Relaxed structures: TiMoSe4

In TiMoSe4, one Mo atom in 4 was replaced by Sc, In or Bi. All runs used one cell of 24 atoms, in which the atoms and the lattice relaxed.

Sc substituting for Mo in TiMoSe4 (P-6m2), 1 in 4, relaxed in PBE+D3(BJ) (VASP):
{"group": "P-6m2", "cell": {"a": 6.837, "c": 12.324}, "sites": [["Mo", "3j", 0.0079, 0.5039, 0], ["Sc", "1a", 0, 0, 0], ["Se", "2g", 0, 0, 0.3687], ["Se", "2i", "2/3", "1/3", 0.1291], ["Se", "6n", 0.1722, 0.3443, 0.1353], ["Se", "6n", 0.5001, 0.0002, 0.3688], ["Ti", "1f", "2/3", "1/3", 0.5], ["Ti", "3k", 0.1666, 0.3332, 0.5]]}

In substituting for Mo in TiMoSe4 (P-6m2), 1 in 4, relaxed in PBE+D3(BJ) (VASP):
{"group": "P-6m2", "cell": {"a": 6.875, "c": 12.339}, "sites": [["In", "1a", 0, 0, 0], ["Mo", "3j", 0.0064, 0.5032, 0], ["Se", "2g", 0, 0, 0.369], ["Se", "2i", "2/3", "1/3", 0.1293], ["Se", "6n", 0.1775, 0.3549, 0.1375], ["Se", "6n", 0.5002, 0.0003, 0.3693], ["Ti", "1f", "2/3", "1/3", 0.5], ["Ti", "3k", 0.1668, 0.3335, 0.5]]}

Bi substituting for Mo in TiMoSe4 (P-6m2), 1 in 4, relaxed in PBE+D3(BJ) (VASP):
{"group": "P-6m2", "cell": {"a": 6.948, "c": 12.274}, "sites": [["Bi", "1a", 0, 0, 0], ["Mo", "3j", 0.0113, 0.5056, 0], ["Se", "2g", 0, 0, 0.369], ["Se", "2i", "2/3", "1/3", 0.1276], ["Se", "6n", 0.1825, 0.365, 0.1396], ["Se", "6n", 0.5003, 0.0007, 0.3696], ["Ti", "1f", "2/3", "1/3", 0.5], ["Ti", "3k", 0.1668, 0.3336, 0.5]]}
